Relaxed structures: Na2TlPS4

In Na2TlPS4, every Tl atom was replaced by K, Rb or In. Each began in the structure of Na2TlPS4, and the atoms and the lattice relaxed within its symmetry.

Na2TlPS4 (I-42m), relaxed in SG4 (VASP):
{"group": "I-42m", "cell": {"a": 7.049, "c": 7.82}, "sites": [["Na", "4d", 0, 0.5, 0.25], ["P", "2b", 0, 0, 0.5], ["S", "8i", 0.171, 0.171, 0.3548], ["Tl", "2a", 0, 0, 0]]}

Na2TlPS4 (I-42m), relaxed in r2SCAN+SOC (our DFT code):
{"group": "I-42m", "cell": {"a": 7.044, "c": 8.03}, "sites": [["Na", "4d", 0, 0.5, 0.25], ["P", "2b", 0, 0, 0.5], ["S", "8i", 0.171, 0.171, 0.3574], ["Tl", "2a", 0, 0, 0]]}

Na2TlPS4 (I-42m), relaxed in LDA (CP2K):
{"group": "I-42m", "cell": {"a": 6.938, "c": 7.676}, "sites": [["Na", "4d", 0, 0.5, 0.25], ["P", "2b", 0, 0, 0.5], ["S", "8i", 0.1742, 0.1742, 0.3535], ["Tl", "2a", 0, 0, 0]]}

Na2KPS4 (I-42m), relaxed in r2SCAN (our DFT code):
{"group": "I-42m", "cell": {"a": 7.03, "c": 8.081}, "sites": [["K", "2a", 0, 0, 0], ["Na", "4d", 0, 0.5, 0.25], ["P", "2b", 0, 0, 0.5], ["S", "8i", 0.1711, 0.1711, 0.3577]]}

Na2KPS4 (I-42m), relaxed in SG4 (VASP):
{"group": "I-42m", "cell": {"a": 7.039, "c": 7.989}, "sites": [["K", "2a", 0, 0, 0], ["Na", "4d", 0, 0.5, 0.25], ["P", "2b", 0, 0, 0.5], ["S", "8i", 0.1706, 0.1706, 0.3565]]}

Na2KPS4 (I-42m), relaxed in r2SCAN+SOC (our DFT code):
{"group": "I-42m", "cell": {"a": 7.029, "c": 8.081}, "sites": [["K", "2a", 0, 0, 0], ["Na", "4d", 0, 0.5, 0.25], ["P", "2b", 0, 0, 0.5], ["S", "8i", 0.1711, 0.1711, 0.3577]]}

Na2KPS4 (I-42m), relaxed in LDA (CP2K):
{"group": "I-42m", "cell": {"a": 6.932, "c": 7.713}, "sites": [["K", "2a", 0, 0, 0], ["Na", "4d", 0, 0.5, 0.25], ["P", "2b", 0, 0, 0.5], ["S", "8i", 0.1738, 0.1738, 0.3528]]}

Na2RbPS4 (I-42m), relaxed in PBEsol (our DFT code):
{"group": "I-42m", "cell": {"a": 7.023, "c": 8.239}, "sites": [["Na", "4d", 0, 0.5, 0.25], ["P", "2b", 0, 0, 0.5], ["Rb", "2a", 0, 0, 0], ["S", "8i", 0.1716, 0.1716, 0.3605]]}

Na2RbPS4 (I-42m), relaxed in SG4 (VASP):
{"group": "I-42m", "cell": {"a": 7.038, "c": 8.268}, "sites": [["Na", "4d", 0, 0.5, 0.25], ["P", "2b", 0, 0, 0.5], ["Rb", "2a", 0, 0, 0], ["S", "8i", 0.1706, 0.1706, 0.3613]]}

Na2RbPS4 (I-42m), relaxed in r2SCAN+SOC (our DFT code):
{"group": "I-42m", "cell": {"a": 7.039, "c": 8.365}, "sites": [["Na", "4d", 0, 0.5, 0.25], ["P", "2b", 0, 0, 0.5], ["Rb", "2a", 0, 0, 0], ["S", "8i", 0.1708, 0.1708, 0.3623]]}

Na2RbPS4 (I-42m), relaxed in LDA (CP2K):
{"group": "I-42m", "cell": {"a": 6.925, "c": 8.003}, "sites": [["Na", "4d", 0, 0.5, 0.25], ["P", "2b", 0, 0, 0.5], ["Rb", "2a", 0, 0, 0], ["S", "8i", 0.1739, 0.1739, 0.3582]]}

Na2InPS4 (I-42m), relaxed in PBEsol (our DFT code):
{"group": "I-42m", "cell": {"a": 7.052, "c": 7.69}, "sites": [["In", "2a", 0, 0, 0], ["Na", "4d", 0, 0.5, 0.25], ["P", "2b", 0, 0, 0.5], ["S", "8i", 0.172, 0.172, 0.3526]]}

Na2InPS4 (I-42m), relaxed in SG4 (VASP):
{"group": "I-42m", "cell": {"a": 7.066, "c": 7.649}, "sites": [["In", "2a", 0, 0, 0], ["Na", "4d", 0, 0.5, 0.25], ["P", "2b", 0, 0, 0.5], ["S", "8i", 0.1711, 0.1711, 0.3525]]}

Na2InPS4 (I-42m), relaxed in r2SCAN+SOC (our DFT code):
{"group": "I-42m", "cell": {"a": 7.065, "c": 7.911}, "sites": [["In", "2a", 0, 0, 0], ["Na", "4d", 0, 0.5, 0.25], ["P", "2b", 0, 0, 0.5], ["S", "8i", 0.1707, 0.1707, 0.3557]]}

Na2InPS4 (I-42m), relaxed in LDA (CP2K):
{"group": "I-42m", "cell": {"a": 6.956, "c": 7.53}, "sites": [["In", "2a", 0, 0, 0], ["Na", "4d", 0, 0.5, 0.25], ["P", "2b", 0, 0, 0.5], ["S", "8i", 0.1743, 0.1743, 0.3514]]}

Na2KPS4 (I-42m), held on the lattice of Na2TlPS4, relaxed in r2SCAN (our DFT code):
{"group": "I-42m", "cell": {"a": 7.042, "c": 8.054}, "sites": [["K", "2a", 0, 0, 0], ["Na", "4d", 0, 0.5, 0.25], ["P", "2b", 0, 0, 0.5], ["S", "8i", 0.1709, 0.1709, 0.3573]]}

Na2KPS4 (I-42m), held on the lattice of Na2TlPS4, relaxed in PBEsol (our DFT code):
{"group": "I-42m", "cell": {"a": 7.033, "c": 7.838}, "sites": [["K", "2a", 0, 0, 0], ["Na", "4d", 0, 0.5, 0.25], ["P", "2b", 0, 0, 0.5], ["S", "8i", 0.1717, 0.1717, 0.3542]]}

Na2KPS4 (I-42m), held on the lattice of Na2TlPS4, relaxed in SG4 (VASP):
{"group": "I-42m", "cell": {"a": 7.05, "c": 7.82}, "sites": [["K", "2a", 0, 0, 0], ["Na", "4d", 0, 0.5, 0.25], ["P", "2b", 0, 0, 0.5], ["S", "8i", 0.1708, 0.1708, 0.3546]]}

Na2KPS4 (I-42m), held on the lattice of Na2TlPS4, relaxed in r2SCAN+SOC (our DFT code):
{"group": "I-42m", "cell": {"a": 7.044, "c": 8.029}, "sites": [["K", "2a", 0, 0, 0], ["Na", "4d", 0, 0.5, 0.25], ["P", "2b", 0, 0, 0.5], ["S", "8i", 0.1709, 0.1709, 0.357]]}

Na2KPS4 (I-42m), held on the lattice of Na2TlPS4, relaxed in LDA (CP2K):
{"group": "I-42m", "cell": {"a": 6.938, "c": 7.676}, "sites": [["K", "2a", 0, 0, 0], ["Na", "4d", 0, 0.5, 0.25], ["P", "2b", 0, 0, 0.5], ["S", "8i", 0.1738, 0.1738, 0.3524]]}
